Relaxed structures: Ca4IrO6

In Ca4IrO6, one Ca atom in 16 (6-fold site) was replaced by Mg or Zr. All runs used one cell of 44 atoms, in which the atoms and the lattice relaxed.

Ca4IrO6 (R-3c), spin-polarized, relaxed in r2SCAN (VASP):
{"group": "R-3c", "cell": {"a": 9.345, "c": 11.192}, "sites": [["Ca", "6a", 0, 0, 0.25], ["Ca", "18e", 0, 0.3624, 0.25], ["Ir", "6b", 0, 0, 0], ["O", "36f", 0.0319, 0.1922, 0.3957]]}

Ca4IrO6 (R-3c), spin-polarized, relaxed in PBEsol (VASP):
{"group": "R-3c", "cell": {"a": 9.275, "c": 11.123}, "sites": [["Ca", "6a", 0, 0, 0.25], ["Ca", "18e", 0, 0.3618, 0.25], ["Ir", "6b", 0, 0, 0], ["O", "36f", 0.0317, 0.1924, 0.3956]]}

Mg substituting for Ca (6-fold site) in Ca4IrO6 (R-3c), 1 in 16, spin-polarized, relaxed in r2SCAN (VASP):
{"group": "R32", "cell": {"a": 9.321, "c": 22.214}, "sites": [["Ca", "3b", 0, 0, 0.5], ["Ca", "6c", 0, 0, 0.2489], ["Ca", "9d", 0, 0.6412, 0], ["Ca", "9e", 0, 0.6367, 0.5], ["Ca", "18f", 0.0004, 0.3641, 0.7485], ["Ir", "6c", 0, 0, 0.1228], ["Ir", "6c", 0, 0, 0.3747], ["Mg", "3a", 0, 0, 0], ["O", "18f", 0.027, 0.835, 0.4272], ["O", "18f", 0.0292, 0.1904, 0.6778], ["O", "18f", 0.0317, 0.1923, 0.1761], ["O", "18f", 0.0318, 0.8486, 0.9332]]}

Mg substituting for Ca (6-fold site) in Ca4IrO6 (R-3c), 1 in 16, spin-polarized, relaxed in PBEsol (VASP):
{"group": "R32", "cell": {"a": 9.25, "c": 22.109}, "sites": [["Ca", "3b", 0, 0, 0.5], ["Ca", "6c", 0, 0, 0.2492], ["Ca", "9d", 0, 0.6417, 0], ["Ca", "9e", 0, 0.6373, 0.5], ["Ca", "18f", 0.0008, 0.3637, 0.7486], ["Ir", "6c", 0, 0, 0.1232], ["Ir", "6c", 0, 0, 0.3748], ["Mg", "3a", 0, 0, 0], ["O", "18f", 0.027, 0.8348, 0.4273], ["O", "18f", 0.0292, 0.1909, 0.6776], ["O", "18f", 0.0314, 0.1924, 0.1765], ["O", "18f", 0.0315, 0.8477, 0.9328]]}

Zr substituting for Ca (6-fold site) in Ca4IrO6 (R-3c), 1 in 16, spin-polarized, relaxed in r2SCAN (VASP):
{"group": "R32", "cell": {"a": 9.343, "c": 22.3}, "sites": [["Ca", "3b", 0, 0, 0.5], ["Ca", "6c", 0, 0, 0.2489], ["Ca", "9d", 0, 0.6311, 0], ["Ca", "9e", 0, 0.6353, 0.5], ["Ca", "18f", 0.0044, 0.3646, 0.2495], ["Ir", "6c", 0, 0, 0.1223], ["Ir", "6c", 0, 0, 0.3748], ["O", "18f", 0.0237, 0.8329, 0.4276], ["O", "18f", 0.0259, 0.1889, 0.6776], ["O", "18f", 0.0331, 0.1929, 0.1768], ["O", "18f", 0.0343, 0.8477, 0.9368], ["Zr", "3a", 0, 0, 0]]}

Zr substituting for Ca (6-fold site) in Ca4IrO6 (R-3c), 1 in 16, spin-polarized, relaxed in PBEsol (VASP):
{"group": "R32", "cell": {"a": 9.276, "c": 22.151}, "sites": [["Ca", "3b", 0, 0, 0.5], ["Ca", "6c", 0, 0, 0.2491], ["Ca", "9d", 0, 0.6312, 0], ["Ca", "9e", 0, 0.6368, 0.5], ["Ca", "18f", 0.0051, 0.3642, 0.2498], ["Ir", "6c", 0, 0, 0.1222], ["Ir", "6c", 0, 0, 0.3748], ["O", "18f", 0.0246, 0.8329, 0.4278], ["O", "18f", 0.0264, 0.1896, 0.6778], ["O", "18f", 0.0323, 0.1922, 0.1764], ["O", "18f", 0.0334, 0.8467, 0.9364], ["Zr", "3a", 0, 0, 0]]}
